Relaxed structures: SrS

In SrS, one Sr atom in 16 was replaced by Na, Sc or Ba. All runs used one cell of 32 atoms, in which the atoms and the lattice relaxed.

SrS (Fm-3m), relaxed in revPBE+D3(BJ) (Quantum ESPRESSO):
{"group": "Fm-3m", "cell": {"a": 5.965}, "sites": [["S", "4b", 0, 0, 0.5], ["Sr", "4a", 0, 0, 0]]}

Na substituting for Sr in SrS (Fm-3m), 1 in 16, relaxed in PBE (GPAW):
{"group": "Im-3m", "cell": {"a": 12.102}, "sites": [["Na", "2a", 0, 0, 0], ["S", "8c", 0.25, 0.25, 0.25], ["S", "12d", 0, 0.25, 0.5], ["S", "12e", 0, 0, 0.2528], ["Sr", "6b", 0, 0, 0.5], ["Sr", "24h", 0, 0.248, 0.248]]}

Na substituting for Sr in SrS (Fm-3m), 1 in 16, relaxed in r2SCAN (VASP):
{"group": "Im-3m", "cell": {"a": 12.074}, "sites": [["Na", "2a", 0, 0, 0], ["S", "8c", 0.25, 0.25, 0.25], ["S", "12d", 0, 0.25, 0.5], ["S", "12e", 0, 0, 0.2523], ["Sr", "6b", 0, 0, 0.5], ["Sr", "24h", 0, 0.248, 0.248]]}

Sc substituting for Sr in SrS (Fm-3m), 1 in 16, spin-polarized, relaxed in PBE (GPAW):
{"group": "Im-3m", "cell": {"a": 12.006}, "sites": [["S", "8c", 0.25, 0.25, 0.25], ["S", "12d", 0, 0.25, 0.5], ["S", "12e", 0, 0, 0.2318], ["Sc", "2a", 0, 0, 0], ["Sr", "6b", 0, 0, 0.5], ["Sr", "24h", 0, 0.2484, 0.2484]]}

Sc substituting for Sr in SrS (Fm-3m), 1 in 16, spin-polarized, relaxed in r2SCAN (VASP):
{"group": "Im-3m", "cell": {"a": 11.984}, "sites": [["S", "8c", 0.25, 0.25, 0.25], ["S", "12d", 0, 0.25, 0.5], ["S", "12e", 0, 0, 0.2327], ["Sc", "2a", 0, 0, 0], ["Sr", "6b", 0, 0, 0.5], ["Sr", "24h", 0, 0.2485, 0.2485]]}

Ba substituting for Sr in SrS (Fm-3m), 1 in 16, relaxed in PBE (GPAW):
{"group": "Im-3m", "cell": {"a": 12.173}, "sites": [["Ba", "2a", 0, 0, 0], ["S", "8c", 0.25, 0.25, 0.25], ["S", "12d", 0, 0.25, 0.5], ["S", "12e", 0, 0, 0.2558], ["Sr", "6b", 0, 0, 0.5], ["Sr", "24h", 0, 0.2511, 0.2511]]}

Ba substituting for Sr in SrS (Fm-3m), 1 in 16, relaxed in revPBE+D3(BJ) (Quantum ESPRESSO):
{"group": "Im-3m", "cell": {"a": 11.987}, "sites": [["Ba", "2a", 0, 0, 0], ["S", "8c", 0.25, 0.25, 0.25], ["S", "12d", 0, 0.25, 0.5], ["S", "12e", 0, 0, 0.2561], ["Sr", "6b", 0, 0, 0.5], ["Sr", "24h", 0, 0.251, 0.251]]}

Ba substituting for Sr in SrS (Fm-3m), 1 in 16, relaxed in r2SCAN (VASP):
{"group": "Im-3m", "cell": {"a": 12.147}, "sites": [["Ba", "2a", 0, 0, 0], ["S", "8c", 0.25, 0.25, 0.25], ["S", "12d", 0, 0.25, 0.5], ["S", "12e", 0, 0, 0.2557], ["Sr", "6b", 0, 0, 0.5], ["Sr", "24h", 0, 0.251, 0.251]]}
